Ir5Si3 (Cmmm)

This crystal was derived from Co5Ge3 (Cmmm) by replacing Ge by Si, then replacing Co by Ir.

Structure relaxed by r2SCAN in the program VASP. Relaxed separately: PBEsol (VASP) and the machine-learned potential PET-OMat-S.

Computing times, on virtual CPUs of a shared Intel Xeon server
Method | k-points | One run
r2SCAN (VASP) | 7×7×10 | not given
r2SCAN (GPAW) | 7×7×10 | 2.7 min on 8 CPUs
PBEsol (VASP) | 7×7×10 | not given
r2SCAN-L (VASP) | 7×7×10 | not given
PET-OMat-S | n/a | under 1 s on 1 CPU
One run is the wall time to compute the 8-atom cell from scratch, at fixed geometry with those k-points, plus any analysis of its bands, orbitals and charges, which differs between methods.

A machine-learned potential finds that this structure, once disturbed, distorts and gains at least 49 meV per atom. The density of states is a broadened average over interpolated bands, and can be 20% or more from the value at the Fermi level itself.

The crystal is orthorhombic (Cmmm). Its primitive cell in fractional coordinates:
a, b, c = 5.359, 5.359, 3.789 Å; α, β, γ = 90°, 90°, 97.78°
Ir 0 0 0
Ir 0 0.5 0
Ir 0.5 0 0
Ir 0.2986 0.2986 0.5
Ir 0.7014 0.7014 0.5
Si 0.5 0.5 0
Si 0.7895 0.2105 0.5
Si 0.2105 0.7895 0.5

Method | Formation energy (eV/atom) | Volume per atom (Å³) | Bulk modulus (GPa) | Density of states at E_F (states/eV per atom)
r2SCAN | −0.419 | 13.48 | n/a | 0.27
PBEsol | −0.460 | 13.36 | n/a | 0.29
PET-OMat-S | −0.395 | 13.72 | 269 | n/a

It has no band gap in r2SCAN, and the states at the Fermi level are mainly Ir d.

At 0 K, PET-OMat-S finds it unstable, with imaginary vibration at the zone centre (down to 105i cm⁻¹).